Relaxed structures from a DFT study of Si on N's site in Ta3N5 (Cmcm)

They can include metastable forms and reference structures, such as a clean host or a free molecule. Learned potentials proposed many of the starting structures, and made any amorphous part.

A periodic cell (N99SiTa60, charge +5), relaxed in r2SCAN:
160
Lattice="5.8084 -5.1308 10.2984 5.8084 -5.1308 -10.2984 13.553 5.1308 0" pbc="T T T"
Ta 15.484 -1.434 -9.705
N 13.535 -1.991 -9.559
N 5.807 -4.664 -9.107
Ta 9.733 -3.155 -7.732
Ta 13.546 -3.125 -7.736
N 11.616 -2.429 -7.743
N 15.48 -2.402 -7.734
N 13.559 -4.658 -6.384
N 5.712 -4.638 -6.352
N 9.694 -4.65 -6.366
N 15.584 0.501 -6.286
N 9.633 -1.958 -5.934
N 13.539 -1.983 -5.919
N 17.411 -1.993 -5.912
N 21.273 -1.964 -5.919
Ta 9.646 -6.509 -5.765
Ta 11.591 -1.393 -5.761
Ta 15.487 -1.416 -5.775
Ta 19.334 -1.378 -5.783
Ta 7.709 -1.357 -5.743
Ta 5.758 -3.81 -4.525
Ta 9.641 -3.757 -4.536
Ta 17.436 -3.761 -4.537
Ta 13.54 -3.746 -4.536
N 7.681 -3.154 -4.425
N 11.592 -3.156 -4.402
N 3.836 -3.089 -4.389
N 15.49 -3.133 -4.391
N 19.362 -3.149 -4.395
Ta 15.507 1.263 -4.424
N 9.632 -5.604 -3.909
N 13.54 -5.614 -3.928
N 7.688 -0.492 -3.945
N 11.657 -0.487 -3.924
N 15.477 -0.522 -3.872
N 19.34 -0.485 -3.899
N 11.569 -7.884 -2.602
Ta 13.484 -7.153 -2.559
Ta 9.665 -7.119 -2.586
N 9.653 -2.727 -2.579
N 13.551 -2.727 -2.572
N 21.313 -2.736 -2.598
Ta 7.708 -2.029 -2.586
Ta 11.612 -2.036 -2.574
Ta 19.386 -2.027 -2.566
N 11.637 2.396 -2.612
N 15.488 2.424 -2.552
Ta 13.556 3.112 -2.593
N 5.787 -2.726 -2.545
N 17.459 -2.728 -2.55
Ta 15.503 -2.066 -2.53
Ta 3.864 -2.016 -2.5
N 21.339 -5.65 -1.296
N 13.421 -5.625 -1.215
N 17.488 -5.611 -1.248
N 3.795 -0.473 -1.21
N 7.722 -0.487 -1.235
N 11.608 -0.491 -1.244
N 15.502 -0.5 -1.221
N 19.366 -0.519 -1.195
N 9.706 -5.649 -1.145
N 7.734 -3.155 -0.778
N 11.604 -3.171 -0.77
N 9.672 1.986 -0.781
N 13.545 1.975 -0.771
N 13.46 -8.274 -0.722
N 9.644 -8.17 -0.674
Ta 21.353 -3.86 -0.723
N 3.88 -3.173 -0.724
N 15.515 -3.186 -0.742
N 19.448 -3.142 -0.677
Ta 11.524 -8.933 -0.63
Ta 5.824 -3.794 -0.628
Ta 9.665 -3.756 -0.649
Ta 17.465 -3.78 -0.645
Ta 13.544 -3.748 -0.621
Ta 7.719 1.383 -0.63
Ta 11.616 1.362 -0.634
Ta 15.475 1.357 -0.609
Si 9.7 -6.427 0.429
Ta 13.468 -6.482 0.599
Ta 17.385 -6.521 0.599
Ta 3.839 -1.37 0.627
Ta 7.737 -1.364 0.565
Ta 11.642 -1.363 0.592
Ta 15.492 -1.361 0.621
Ta 19.366 -1.428 0.638
Ta 13.531 3.732 0.607
N 15.422 -7.065 0.75
N 13.557 -1.991 0.724
N 11.604 3.13 0.742
N 15.467 3.152 0.749
N 9.686 -1.994 0.752
N 5.8 -1.948 0.788
N 17.469 -1.879 0.805
N 11.314 -6.998 1.013
N 21.37 -4.665 1.126
N 8.108 -6.876 1.216
N 9.502 -4.704 1.244
N 13.557 -4.658 1.22
N 17.336 -4.662 1.187
N 6.137 -4.65 1.244
N 3.89 0.488 1.212
N 7.755 0.466 1.216
N 11.618 0.476 1.211
N 15.446 0.479 1.226
Ta 11.794 -8.272 2.52
N 13.576 -7.701 2.518
Ta 21.089 -3.314 2.541
Ta 9.757 -3.045 2.532
N 19.313 -2.767 2.503
Ta 7.81 -5.188 2.56
Ta 17.322 -3.212 2.565
Ta 13.556 -3.128 2.568
Ta 5.79 -3.013 2.568
N 7.767 -2.653 2.561
N 3.822 -2.435 2.572
N 11.665 -2.402 2.566
N 15.463 -2.431 2.556
Ta 11.612 2.004 2.564
Ta 15.455 2.021 2.57
N 13.524 2.729 2.566
N 13.539 -4.658 3.913
N 17.353 -4.669 3.932
N 6.094 -4.646 3.875
N 9.439 -4.617 3.914
N 11.636 0.483 3.918
N 15.465 0.481 3.906
N 7.871 -6.882 3.958
N 11.505 -7.04 4.189
N 5.802 -1.945 4.339
N 17.46 -1.923 4.306
N 9.686 -1.969 4.364
N 13.563 -1.99 4.4
Ta 11.637 -1.358 4.533
Ta 15.497 -1.363 4.508
Ta 19.362 -1.407 4.501
Ta 7.742 -1.357 4.567
Ta 9.71 -6.425 4.709
Ta 15.485 1.359 5.744
Ta 5.799 -3.775 5.764
Ta 17.455 -3.784 5.768
Ta 9.659 -3.674 5.815
Ta 13.551 -3.744 5.75
N 19.425 -3.145 5.828
N 3.874 -3.161 5.858
N 11.605 -3.156 5.902
N 15.511 -3.182 5.872
N 7.712 -3.138 5.917
N 15.499 -0.499 6.348
N 19.352 -0.511 6.321
N 9.741 -5.55 6.44
N 11.606 -0.483 6.371
N 9.635 -2.692 7.724
N 13.546 -2.718 7.707
Ta 15.502 -2.059 7.664
Ta 11.62 -2.021 7.714
N 19.275 -0.483 9.035
N 11.577 -3.154 9.532
Ta 9.617 -3.74 9.686

A periodic cell (N99SiTa60, charge +5), relaxed in r2SCAN:
160
Lattice="5.8084 -5.1308 10.2984 5.8084 -5.1308 -10.2984 13.553 5.1308 0" pbc="T T T"
Ta 15.511 -1.362 -9.673
N 13.58 -1.969 -9.519
N 5.814 -4.557 -9.128
Ta 9.72 -3.124 -7.705
Ta 13.563 -3.108 -7.715
N 11.609 -2.451 -7.726
N 15.495 -2.417 -7.71
Ta 5.815 -3.256 -7.593
N 9.703 -4.636 -6.368
N 13.522 -4.638 -6.361
N 15.506 0.488 -6.376
N 5.822 -4.672 -6.324
N 5.806 -1.988 -5.879
N 9.636 -1.98 -5.931
N 13.538 -1.967 -5.902
N 17.426 -1.965 -5.895
N 21.307 -1.981 -5.886
Ta 9.675 -6.479 -5.787
Ta 11.601 -1.369 -5.759
Ta 15.49 -1.373 -5.764
Ta 19.361 -1.421 -5.712
Ta 7.716 -1.345 -5.709
Ta 17.406 -3.767 -4.526
Ta 9.657 -3.73 -4.509
Ta 13.553 -3.727 -4.519
Ta 15.505 1.365 -4.522
Ta 5.804 -3.754 -4.443
N 3.872 -3.151 -4.367
N 11.6 -3.163 -4.374
N 19.354 -3.161 -4.38
N 7.733 -3.143 -4.359
N 15.482 -3.136 -4.387
N 9.538 -5.597 -3.918
N 13.683 -5.595 -3.916
N 7.751 -0.47 -3.913
N 11.606 -0.478 -3.926
N 15.481 -0.471 -3.919
N 19.347 -0.485 -3.9
Ta 9.527 -7.146 -2.682
Ta 13.704 -7.143 -2.685
N 5.795 -2.697 -2.559
N 9.672 -2.689 -2.558
N 13.543 -2.688 -2.564
N 17.405 -2.698 -2.567
N 21.24 -2.674 -2.565
Ta 3.853 -2.01 -2.552
Ta 7.743 -2.003 -2.553
Ta 11.612 -1.99 -2.571
Ta 15.479 -1.998 -2.57
N 11.631 2.418 -2.579
N 15.483 2.419 -2.57
Ta 13.558 3.105 -2.598
Ta 19.305 -2.002 -2.543
N 11.615 -7.481 -2.344
N 10.045 -5.563 -1.209
N 13.187 -5.563 -1.21
N 17.473 -5.597 -1.223
N 21.32 -5.599 -1.229
N 3.855 -0.461 -1.226
N 7.744 -0.477 -1.207
N 11.626 -0.456 -1.217
N 15.473 -0.47 -1.208
N 19.309 -0.462 -1.206
Si 11.616 -6.207 -1.1
N 7.734 -3.173 -0.756
N 15.482 -3.166 -0.759
Ta 11.62 -8.95 -0.656
N 9.672 -8.231 -0.728
N 13.565 -8.231 -0.734
N 3.858 -3.127 -0.741
N 11.609 -3.098 -0.739
N 19.355 -3.132 -0.735
N 9.693 1.999 -0.745
N 13.554 2.048 -0.727
Ta 21.294 -3.771 -0.617
Ta 5.79 -3.741 -0.604
Ta 17.428 -3.749 -0.612
Ta 9.67 -3.641 -0.554
Ta 13.555 -3.639 -0.557
Ta 7.755 1.38 -0.613
Ta 11.618 1.385 -0.612
Ta 15.483 1.384 -0.612
Ta 17.495 -6.477 0.609
Ta 3.858 -1.353 0.626
Ta 7.728 -1.342 0.635
Ta 11.612 -1.339 0.634
Ta 15.484 -1.338 0.639
Ta 19.291 -1.337 0.625
Ta 13.554 3.746 0.639
Ta 9.537 -6.542 0.724
Ta 13.694 -6.539 0.721
N 15.533 -7.033 0.759
N 5.802 -1.95 0.77
N 9.673 -1.98 0.76
N 13.544 -1.981 0.76
N 17.396 -1.958 0.78
N 21.254 -1.894 0.762
N 11.627 3.188 0.782
N 15.487 3.181 0.778
N 9.594 -4.651 1.22
N 13.628 -4.653 1.218
N 5.765 -4.622 1.243
N 17.449 -4.637 1.226
N 21.297 -4.622 1.213
N 3.871 0.514 1.218
N 7.761 0.494 1.238
N 11.623 0.506 1.234
N 15.472 0.503 1.239
N 9.781 -7.559 2.453
N 13.46 -7.554 2.454
Ta 5.805 -3.078 2.555
Ta 9.673 -3.124 2.6
Ta 13.543 -3.13 2.605
Ta 17.398 -3.127 2.582
Ta 21.267 -3.138 2.593
N 19.367 -2.458 2.571
N 3.871 -2.39 2.588
N 7.744 -2.405 2.59
N 11.606 -2.432 2.576
N 15.473 -2.43 2.584
Ta 11.615 2.03 2.588
Ta 15.489 2.034 2.585
N 13.559 2.743 2.581
N 9.715 -4.652 3.932
N 13.518 -4.651 3.933
N 17.4 -4.656 3.925
N 5.819 -4.648 3.921
N 11.604 0.49 3.929
N 15.497 0.486 3.93
N 21.34 -1.967 4.343
N 5.804 -1.96 4.41
N 9.669 -1.987 4.408
N 13.55 -1.972 4.396
N 17.437 -1.967 4.376
Ta 11.613 -1.36 4.526
Ta 15.493 -1.38 4.524
Ta 19.373 -1.417 4.523
Ta 7.74 -1.342 4.511
Ta 9.7 -6.488 4.585
Ta 5.814 -3.809 5.663
Ta 9.727 -3.754 5.753
Ta 17.423 -3.76 5.764
Ta 13.566 -3.737 5.776
Ta 15.461 1.342 5.752
N 11.628 -3.159 5.92
N 15.501 -3.147 5.903
N 19.373 -3.138 5.881
N 3.904 -3.187 5.995
N 7.718 -3.183 5.995
N 9.685 -5.604 6.379
N 11.622 -0.482 6.373
N 15.487 -0.484 6.376
N 19.379 -0.48 6.366
N 9.74 -2.669 7.729
N 13.581 -2.707 7.727
Ta 11.678 -1.997 7.734
Ta 15.518 -2.013 7.726
N 19.361 -0.473 9.034
N 11.632 -3.141 9.551
Ta 9.689 -3.76 9.683

A periodic cell (N49SiTa30, charge +5), relaxed in r2SCAN:
80
Lattice="0 -10.2616 0 0 0 10.2984 -9.6807 -5.1308 0" pbc="T T T"
Ta -5.836 -6.49 0.648
Ta -7.672 -11.765 0.734
Ta -3.841 -11.629 0.653
N -7.74 -7.228 0.68
Ta -2.01 -6.631 0.725
Ta -9.675 -6.546 0.654
N -1.935 -2.105 0.683
N -5.791 -12.168 0.79
N -3.893 -7.041 0.792
N -8.234 -9.834 1.143
N -1.446 -4.708 1.141
N -3.79 -9.786 1.217
N -0.025 -9.798 1.21
N -5.892 -4.652 1.225
N -7.81 -12.731 2.522
N -1.875 -7.595 2.516
Ta -7.785 -8.329 2.59
Ta -3.907 -8.29 2.602
N -5.837 -7.654 2.56
Ta -5.78 -3.158 2.61
Ta -1.899 -3.193 2.588
N -3.848 -2.515 2.553
N 0 -2.408 2.56
Ta -0.005 -8.385 2.653
N -7.709 -9.825 3.917
N -3.84 -9.807 3.93
N -5.823 -4.676 3.933
N -1.96 -4.693 3.914
N -9.651 -14.962 3.962
N -5.828 -12.259 4.359
N -7.747 -7.164 4.378
N -3.858 -7.128 4.357
N -0.003 -7.144 4.411
N -1.937 -2.03 4.368
Ta -3.88 -11.667 4.527
Ta -5.806 -6.536 4.526
Ta -7.763 -11.665 4.577
Ta -1.923 -6.535 4.57
Ta -0.001 -1.431 4.559
Ta -1.963 -3.763 5.748
Ta -9.679 -14.066 5.808
Ta -7.714 -8.892 5.751
Ta -3.842 -8.913 5.755
Ta -5.835 -3.78 5.764
N -9.678 -8.33 5.932
N -5.774 -8.302 5.931
N -1.918 -8.289 5.946
N -3.899 -3.167 5.926
N -7.758 -13.42 5.95
N -3.906 -10.76 6.362
N -7.726 -10.744 6.401
N -5.79 -5.631 6.364
N -1.963 -5.612 6.397
N -0.025 -0.535 6.392
N -9.677 -13.051 7.744
Ta -3.95 -12.258 7.691
Ta -7.802 -12.237 7.731
N -7.709 -7.835 7.745
Ta -9.676 -7.184 7.709
Ta -5.713 -7.125 7.689
Ta -1.869 -7.105 7.724
N -1.971 -2.715 7.745
N -5.877 -12.923 7.766
N -3.796 -7.774 7.767
N -3.804 -10.77 9.085
N -9.671 -5.687 9.087
N -5.856 -5.634 9.091
N -8.227 -10.735 9.186
N -1.445 -5.606 9.186
N -9.678 -8.412 9.545
N -5.716 -8.361 9.538
N -3.96 -3.212 9.545
Ta -0.004 -8.972 9.638
Ta -7.604 -8.775 9.556
Ta -2.078 -3.647 9.564
N -7.809 -13.341 9.661
Ta -3.799 -8.931 9.66
N -1.873 -8.203 9.661
Ta -5.883 -3.789 9.665
Si -9.678 -10.162 10.263

A periodic cell (N99SiTa60, charge +7), relaxed in r2SCAN:
160
Lattice="5.8084 -5.1308 10.2984 5.8084 -5.1308 -10.2984 13.553 5.1308 0" pbc="T T T"
Ta 15.503 -1.364 -9.672
N 13.595 -1.998 -9.523
Si 7.635 -3.975 -9.273
N 6.054 -4.606 -9.173
N 9.204 -4.608 -9.125
Ta 13.627 -3.162 -7.713
N 11.673 -2.546 -7.708
N 15.51 -2.415 -7.709
Ta 9.842 -3.108 -7.615
Ta 5.632 -3.254 -7.476
N 9.779 -4.65 -6.392
N 15.497 0.479 -6.378
N 5.635 -4.712 -6.303
N 13.588 -4.657 -6.35
N 9.592 -1.925 -6.045
N 13.547 -1.963 -5.906
N 17.42 -2 -5.883
N 21.292 -1.965 -5.915
Ta 9.675 -6.532 -5.79
Ta 15.494 -1.379 -5.754
Ta 19.352 -1.462 -5.696
Ta 11.636 -1.356 -5.747
Ta 7.698 -1.291 -5.638
Ta 9.66 -3.768 -4.518
Ta 17.402 -3.758 -4.513
Ta 13.53 -3.742 -4.533
Ta 15.503 1.355 -4.523
Ta 5.811 -3.785 -4.417
N 7.733 -3.155 -4.393
N 15.468 -3.161 -4.377
N 19.367 -3.155 -4.362
N 3.88 -3.145 -4.376
N 11.582 -3.147 -4.412
N 13.555 1.952 -4.433
N 9.631 -5.605 -3.934
N 13.492 -5.612 -3.909
N 7.73 -0.461 -3.905
N 11.585 -0.488 -3.936
N 15.499 -0.481 -3.92
N 19.421 -0.501 -3.889
Ta 13.543 3.066 -2.661
N 11.6 -7.847 -2.567
Ta 9.639 -7.075 -2.591
Ta 13.503 -7.055 -2.61
N 5.793 -2.723 -2.57
N 9.663 -2.73 -2.579
N 13.524 -2.713 -2.567
N 17.416 -2.697 -2.563
Ta 3.856 -2.007 -2.588
Ta 11.589 -2.013 -2.58
Ta 15.477 -2.016 -2.568
N 11.617 2.381 -2.599
N 15.485 2.424 -2.579
N 21.323 -2.688 -2.533
Ta 7.75 -2.033 -2.533
Ta 19.351 -2.021 -2.539
N 9.656 -5.622 -1.208
N 13.547 -5.619 -1.19
N 17.469 -5.617 -1.204
N 21.315 -5.602 -1.236
N 3.997 -0.457 -1.229
N 7.783 -0.5 -1.226
N 11.599 -0.49 -1.229
N 15.463 -0.479 -1.225
N 19.272 -0.466 -1.219
Ta 11.462 -9.009 -0.908
N 7.727 -3.167 -0.751
N 11.592 -3.159 -0.766
N 15.466 -3.158 -0.767
N 9.697 1.999 -0.765
N 3.853 -3.089 -0.732
N 19.347 -3.15 -0.74
N 13.544 2.002 -0.747
N 9.708 -8.25 -0.597
Ta 5.797 -3.754 -0.615
Ta 9.684 -3.755 -0.601
Ta 21.25 -3.786 -0.646
Ta 13.52 -3.693 -0.635
Ta 17.396 -3.741 -0.626
Ta 7.803 1.341 -0.614
Ta 11.601 1.346 -0.632
Ta 15.476 1.359 -0.624
N 13.415 -8.3 -0.533
Ta 9.403 -6.492 0.632
Ta 13.847 -6.376 0.614
Ta 17.543 -6.448 0.606
Ta 3.852 -1.438 0.583
Ta 7.743 -1.384 0.632
Ta 11.593 -1.366 0.632
Ta 15.445 -1.364 0.627
Ta 19.224 -1.323 0.621
Ta 13.521 3.633 0.588
N 13.524 -2.004 0.748
N 15.465 3.158 0.745
N 15.611 -7.059 0.771
N 9.671 -2 0.762
N 17.361 -1.997 0.764
N 5.79 -1.922 0.775
N 21.175 -1.854 0.761
N 11.607 3.166 0.779
N 9.692 -4.661 1.245
N 5.722 -4.616 1.221
N 17.462 -4.643 1.23
N 21.258 -4.616 1.197
N 7.802 0.468 1.221
N 11.606 0.485 1.219
N 15.468 0.489 1.22
N 13.58 -4.623 1.27
N 13.335 -7.761 2.163
N 9.701 -7.616 2.398
Ta 21.223 -3.159 2.599
Ta 5.797 -3.098 2.569
Ta 9.679 -3.115 2.567
Ta 13.527 -3.087 2.606
Ta 17.38 -3.125 2.592
N 19.333 -2.458 2.564
N 3.853 -2.394 2.558
N 7.738 -2.427 2.579
N 11.6 -2.398 2.589
N 15.457 -2.407 2.59
Ta 11.613 1.997 2.592
Ta 15.475 2.008 2.577
N 13.544 2.723 2.564
N 5.796 -4.657 3.9
N 17.389 -4.664 3.914
N 9.689 -4.647 3.934
N 13.481 -4.636 3.941
N 11.608 0.481 3.938
N 15.48 0.494 3.93
N 11.616 -7.108 4.348
N 21.325 -1.964 4.338
N 5.796 -1.983 4.378
N 9.662 -1.985 4.401
N 13.532 -1.971 4.428
N 17.419 -1.975 4.386
Ta 7.732 -1.387 4.51
Ta 11.592 -1.361 4.532
Ta 15.484 -1.364 4.527
Ta 19.355 -1.382 4.501
Ta 9.648 -6.461 4.595
Ta 5.806 -3.78 5.71
Ta 9.652 -3.731 5.736
Ta 17.403 -3.758 5.758
Ta 13.532 -3.69 5.782
Ta 15.509 1.361 5.768
N 3.881 -3.137 5.903
N 7.725 -3.145 5.924
N 15.474 -3.148 5.906
N 11.577 -3.146 5.955
N 19.395 -0.498 6.349
N 9.627 -5.6 6.378
N 11.592 -0.479 6.391
N 15.523 -0.476 6.378
N 13.554 -2.672 7.73
Ta 11.654 -1.982 7.708
Ta 15.515 -2.013 7.706
N 9.615 -2.684 7.794
N 19.131 -0.566 9.015
Ta 9.808 -3.725 9.516
N 11.658 -3.215 9.548

A periodic cell (N49SiTa30, charge +7), relaxed in HSE06:
80
Lattice="0 -10.2616 0 0 0 10.2984 -9.6807 -5.1308 0" pbc="T T T"
Si -2.126 -6.843 0.465
Ta -5.835 -6.583 0.482
Ta -7.483 -11.679 0.567
Ta -3.736 -11.683 0.574
Ta -9.604 -6.556 0.614
N -5.697 -12.228 0.721
N -7.699 -7.123 0.748
N -1.859 -2.069 0.736
N -3.813 -6.868 0.973
N -9.58 -14.88 1.077
N -3.778 -9.795 1.087
N -7.725 -9.82 1.161
N -5.42 -4.688 1.237
N -2.342 -4.596 1.308
N -1.579 -7.491 2.028
N -7.808 -12.739 2.338
Ta -3.755 -5.331 2.423
Ta -7.711 -8.35 2.539
Ta -3.918 -8.436 2.509
N -5.761 -7.75 2.531
Ta -9.641 -13.564 2.592
N -9.62 -7.585 2.556
Ta -5.802 -3.076 2.574
Ta -1.854 -3.053 2.588
N -3.858 -2.429 2.553
N -5.439 -4.696 3.81
N -7.724 -9.811 3.925
N -0.078 -9.824 3.944
N -3.7 -6.888 3.931
N -2.167 -4.669 3.868
N -3.767 -9.78 3.966
N -5.833 -12.312 4.32
N -7.671 -7.096 4.339
N -9.654 -12.274 4.35
N -1.909 -2.018 4.39
Ta -3.848 -11.69 4.502
Ta -7.763 -11.648 4.55
Ta -9.61 -6.554 4.544
Ta -5.78 -6.594 4.524
Ta -1.811 -6.497 4.64
Ta -7.671 -8.922 5.743
Ta -5.787 -3.776 5.745
Ta -9.659 -14.073 5.774
Ta -3.789 -9.014 5.82
N -9.621 -8.318 5.849
N -5.677 -8.26 5.812
Ta -1.914 -3.707 5.789
N -7.721 -13.459 5.886
N -1.924 -8.227 5.878
N -3.86 -3.125 5.871
N -7.694 -10.777 6.341
N -5.804 -5.642 6.291
N -3.862 -10.798 6.376
N -9.628 -5.662 6.36
N -1.816 -5.59 6.402
N -5.791 -13.08 7.713
N -9.669 -13.006 7.706
Ta -7.727 -12.298 7.709
N -7.655 -7.881 7.675
N -3.794 -7.833 7.725
Ta -9.604 -7.238 7.679
Ta -5.75 -7.143 7.665
N -1.896 -2.837 7.706
Ta -3.828 -2.11 7.701
Ta -1.871 -7.099 7.754
N -7.641 -10.773 9.02
N -3.789 -10.812 9.004
N -5.898 -5.617 9.043
N -0.005 -0.584 9.013
N -1.783 -5.769 9.398
Ta -9.668 -14.19 9.508
Ta -3.821 -9.016 9.526
N -9.63 -8.314 9.528
N -3.831 -3.167 9.514
N -7.773 -13.386 9.617
Ta -7.704 -8.944 9.64
N -5.713 -8.261 9.55
Ta -5.765 -3.773 9.601
N -1.895 -8.273 9.653
Ta -1.894 -3.828 9.706

A periodic cell (N49SiTa30, charge +6, net moment 1 μB), relaxed in HSE06:
80
Lattice="0 -10.2616 0 0 0 10.2984 -9.6807 -5.1308 0" pbc="T T T"
Ta -3.816 -11.574 0.615
Ta -7.531 -11.51 0.623
Ta -5.869 -6.549 0.572
Ta -2.097 -6.493 0.627
Ta -0.037 -1.461 0.589
N -7.78 -7.135 0.738
N -5.736 -12.186 0.76
N -3.933 -7.017 0.772
N -1.934 -1.977 0.784
Si -7.823 -14.237 1.035
N -9.4 -14.868 1.145
N -7.713 -9.737 1.238
N -3.873 -9.732 1.197
N -6.26 -4.614 1.176
N -1.896 -4.649 1.216
N -7.889 -12.92 2.204
N -1.956 -7.577 2.486
Ta -3.928 -8.251 2.59
Ta -7.762 -8.235 2.6
N -5.836 -7.523 2.563
Ta -1.914 -3.141 2.592
N -3.845 -2.478 2.579
N -0.004 -2.387 2.577
Ta -5.679 -3.083 2.674
Ta -0.179 -8.324 2.759
N -3.871 -9.757 3.933
N -5.715 -4.623 3.919
N -1.939 -4.637 3.946
N -7.776 -9.759 3.956
N -0.172 -9.794 3.961
N -9.67 -12.233 4.328
N -5.896 -12.183 4.266
N -7.754 -7.104 4.407
N -3.864 -7.09 4.366
N -1.972 -1.972 4.395
Ta -3.876 -11.595 4.548
Ta -5.804 -6.503 4.523
Ta -1.969 -6.457 4.569
Ta -0.03 -1.414 4.556
Ta -7.787 -11.549 4.652
Ta -5.847 -3.761 5.749
Ta -3.856 -8.86 5.764
Ta -0.005 -8.896 5.805
Ta -7.736 -8.795 5.771
Ta -1.988 -3.715 5.767
N -7.762 -13.373 5.932
N -1.922 -8.25 5.932
N -5.79 -8.227 5.907
N -3.934 -3.108 5.921
N -0.025 -3.124 5.9
N -7.756 -10.712 6.402
N -3.894 -10.717 6.36
N -9.621 -5.604 6.372
N -5.878 -5.579 6.353
N -1.984 -5.585 6.369
Ta -7.763 -12.203 7.736
Ta -3.845 -12.23 7.7
N -7.746 -7.824 7.723
N -3.868 -7.792 7.742
Ta -5.794 -7.091 7.694
Ta -1.978 -7.074 7.705
N -1.959 -2.682 7.711
Ta -0.025 -2.009 7.68
N -9.679 -12.977 7.752
N -5.864 -12.947 7.79
N -7.748 -10.74 9.104
N -3.861 -10.72 9.078
N -5.684 -5.575 9.08
N -1.905 -5.611 9.091
N -0.24 -0.513 9.06
Ta -0.164 -8.947 9.45
Ta -5.692 -3.712 9.528
N -3.842 -3.151 9.543
N -0.006 -3.099 9.54
Ta -7.763 -8.83 9.643
N -5.827 -8.209 9.55
N -1.957 -8.241 9.623
N -7.84 -13.45 9.745
Ta -3.911 -8.88 9.651
Ta -1.921 -3.775 9.687

A periodic cell (N49SiTa30, charge +5), relaxed in HSE06:
80
Lattice="0 -10.2616 0 0 0 10.2984 -9.6807 -5.1308 0" pbc="T T T"
Ta -3.847 -11.585 0.616
Ta -7.625 -11.53 0.63
Ta -5.843 -6.569 0.57
Ta -2.019 -6.516 0.619
Ta -0.043 -1.45 0.566
N -7.775 -7.144 0.736
N -5.768 -12.199 0.762
N -3.909 -7.051 0.766
N -1.938 -1.976 0.782
Si -7.796 -14.272 1.052
N -9.363 -14.907 1.183
N -7.742 -9.749 1.242
N -3.869 -9.745 1.207
N -1.867 -4.66 1.217
N -6.228 -4.639 1.185
N -7.841 -12.962 2.233
N -1.977 -7.557 2.528
Ta -7.767 -8.229 2.595
Ta -3.92 -8.236 2.579
N -5.839 -7.519 2.567
Ta -1.911 -3.135 2.585
N -3.844 -2.467 2.575
N -0.006 -2.393 2.584
Ta -0.173 -8.278 2.698
Ta -5.684 -3.074 2.664
N -3.875 -9.753 3.933
N -0.163 -9.775 3.941
N -5.714 -4.62 3.923
N -1.949 -4.631 3.946
N -7.772 -9.755 3.958
N -9.665 -12.214 4.301
N -5.889 -12.181 4.273
N -7.761 -7.1 4.406
N -3.875 -7.083 4.377
N -1.973 -1.966 4.391
Ta -3.877 -11.587 4.547
Ta -5.809 -6.497 4.521
Ta -0.037 -1.392 4.535
Ta -1.972 -6.456 4.559
Ta -7.783 -11.547 4.651
Ta -5.845 -3.756 5.748
Ta -3.865 -8.853 5.762
Ta -0.006 -8.893 5.773
Ta -7.751 -8.789 5.773
Ta -1.983 -3.713 5.769
N -7.763 -13.369 5.926
N -5.799 -8.227 5.904
N -1.919 -8.245 5.924
N -3.932 -3.107 5.924
N -0.029 -3.113 5.905
N -7.763 -10.712 6.403
N -3.894 -10.712 6.36
N -9.628 -5.59 6.366
N -5.887 -5.575 6.355
N -1.98 -5.582 6.369
Ta -7.766 -12.209 7.736
Ta -3.844 -12.225 7.705
N -7.753 -7.817 7.723
N -3.877 -7.787 7.728
Ta -5.798 -7.089 7.694
Ta -1.98 -7.084 7.701
N -1.957 -2.666 7.711
Ta -0.03 -1.982 7.688
N -9.675 -12.974 7.767
N -5.863 -12.948 7.792
N -7.77 -10.752 9.108
N -3.883 -10.723 9.081
N -5.67 -5.583 9.084
N -1.886 -5.615 9.09
N -0.237 -0.49 9.082
Ta -0.157 -8.892 9.498
N -5.833 -8.218 9.542
Ta -5.695 -3.714 9.538
N -3.837 -3.156 9.541
N -0.006 -3.11 9.532
N -1.983 -8.249 9.578
N -7.809 -13.499 9.746
Ta -3.912 -8.877 9.668
Ta -7.768 -8.838 9.652
Ta -1.919 -3.783 9.695

A periodic cell (N49SiTa30, charge +4, net moment 1 μB), relaxed in HSE06:
80
Lattice="0 -10.2616 0 0 0 10.2984 -9.6807 -5.1308 0" pbc="T T T"
Ta -5.844 -6.495 0.627
Ta -3.864 -11.634 0.656
Ta -2.058 -6.568 0.733
Ta -0.001 -1.395 0.661
N -5.803 -12.2 0.776
Ta -7.677 -11.711 0.754
N -7.758 -7.142 0.785
N -3.907 -7.07 0.784
N -1.933 -2.012 0.784
N -7.724 -9.815 1.225
N -3.855 -9.778 1.231
N -0.047 -9.735 1.233
N -2.017 -4.675 1.221
N -5.852 -4.646 1.23
N -7.813 -12.703 2.54
N -1.855 -7.559 2.494
Ta -7.758 -8.299 2.609
Ta -3.908 -8.278 2.609
N -5.813 -7.621 2.588
Ta -1.952 -3.159 2.614
Ta -5.808 -3.149 2.603
N -3.884 -2.464 2.593
N -0.009 -2.428 2.592
Ta -0.002 -8.352 2.687
N -3.866 -9.804 3.943
N -5.813 -4.673 3.94
N -9.656 -14.945 3.991
N -7.81 -9.809 3.956
N -1.854 -4.671 3.954
N -5.849 -12.271 4.395
N -7.736 -7.148 4.405
N -3.834 -7.133 4.368
N -1.953 -2.021 4.413
Ta -3.896 -11.673 4.536
N -0.009 -7.148 4.453
Ta -5.794 -6.538 4.54
Ta -7.758 -11.628 4.563
Ta -1.927 -6.486 4.566
Ta 0 -1.474 4.579
Ta -9.677 -14.087 5.753
Ta -7.721 -8.884 5.786
Ta -3.893 -8.94 5.763
Ta -5.781 -3.801 5.762
Ta -1.956 -3.745 5.792
N -9.672 -8.293 5.926
N -5.793 -8.292 5.916
N -3.879 -3.162 5.921
N -7.765 -13.463 6.024
N -1.911 -8.331 6.021
N -7.602 -10.755 6.379
N -3.893 -10.763 6.373
N -5.789 -5.636 6.369
N -2.086 -5.624 6.377
N -0.016 -0.507 6.396
Ta -7.58 -12.295 7.64
Ta -2.088 -7.166 7.641
N -5.749 -12.966 7.746
Ta -3.823 -12.271 7.742
N -7.745 -7.861 7.741
N -3.925 -7.829 7.749
Ta -9.667 -7.164 7.738
Ta -5.837 -7.143 7.734
N -1.924 -2.728 7.735
N 0 -7.522 7.945
N -3.832 -10.75 9.104
N -8.105 -10.707 9.069
N -9.648 -5.61 9.076
N -5.84 -5.617 9.099
N -1.568 -5.573 9.081
Si -9.679 -11.36 9.171
N -7.748 -13.363 9.579
N -5.815 -8.304 9.563
N -1.937 -8.23 9.58
N -3.869 -3.159 9.564
N -0.003 -3.07 9.589
Ta 0 -8.964 9.707
Ta -3.862 -8.913 9.702
Ta -7.735 -8.814 9.748
Ta -5.823 -3.769 9.703
Ta -1.953 -3.668 9.759
